Relaxed structures: Fe2CoNi

Biaxial strain was applied to Fe2CoNi in the (001) plane. Positive strain is tensile. The atoms and the rest of the lattice relaxed, so that the only stress is the imposed one.

Fe2CoNi (P4/mmm), -0.5% biaxial strain in the (001) plane, spin-polarized, relaxed in LDA (VASP):
{"group": "P4/mmm", "cell": {"a": 2.402, "c": 6.925}, "sites": [["Co", "1c", 0.5, 0.5, 0], ["Fe", "2g", 0, 0, 0.2451], ["Ni", "1d", 0.5, 0.5, 0.5]]}

Fe2CoNi (P4/mmm), -0.5% biaxial strain in the (001) plane, spin-polarized, relaxed in PW91 (SIESTA) (doubtful):
{"group": "P4/mmm", "cell": {"a": 2.536, "c": 7.052}, "sites": [["Co", "1c", 0.5, 0.5, 0], ["Fe", "2g", 0, 0, 0.2498], ["Ni", "1d", 0.5, 0.5, 0.5]]}

Fe2CoNi (P4/mmm), +0.5% biaxial strain in the (001) plane, spin-polarized, relaxed in LDA (VASP):
{"group": "P4/mmm", "cell": {"a": 2.426, "c": 6.853}, "sites": [["Co", "1c", 0.5, 0.5, 0], ["Fe", "2g", 0, 0, 0.2449], ["Ni", "1d", 0.5, 0.5, 0.5]]}

Fe2CoNi (P4/mmm), +0.5% biaxial strain in the (001) plane, spin-polarized, relaxed in PW91 (SIESTA) (doubtful):
{"group": "P4/mmm", "cell": {"a": 2.561, "c": 6.915}, "sites": [["Co", "1c", 0.5, 0.5, 0], ["Fe", "2g", 0, 0, 0.2469], ["Ni", "1d", 0.5, 0.5, 0.5]]}

Fe2CoNi (P4/mmm), +1% biaxial strain in the (001) plane, spin-polarized, relaxed in LDA (VASP):
{"group": "P4/mmm", "cell": {"a": 2.438, "c": 6.818}, "sites": [["Co", "1c", 0.5, 0.5, 0], ["Fe", "2g", 0, 0, 0.2448], ["Ni", "1d", 0.5, 0.5, 0.5]]}

Fe2CoNi (P4/mmm), +1% biaxial strain in the (001) plane, spin-polarized, relaxed in PW91 (SIESTA) (doubtful):
{"group": "P4/mmm", "cell": {"a": 2.574, "c": 6.861}, "sites": [["Co", "1c", 0.5, 0.5, 0], ["Fe", "2g", 0, 0, 0.2463], ["Ni", "1d", 0.5, 0.5, 0.5]]}

Fe2CoNi (P4/mmm), +1% biaxial strain in the (001) plane, other dimensions held, spin-polarized, relaxed in LDA (VASP):
{"group": "P4/mmm", "cell": {"a": 2.438, "c": 6.889}, "sites": [["Co", "1c", 0.5, 0.5, 0], ["Fe", "2g", 0, 0, 0.2449], ["Ni", "1d", 0.5, 0.5, 0.5]]}

Fe2CoNi (P4/mmm), +1% biaxial strain in the (001) plane, other dimensions held, spin-polarized, relaxed in PW91 (SIESTA) (doubtful):
{"group": "P4/mmm", "cell": {"a": 2.574, "c": 7.006}, "sites": [["Co", "1c", 0.5, 0.5, 0], ["Fe", "2g", 0, 0, 0.2471], ["Ni", "1d", 0.5, 0.5, 0.5]]}
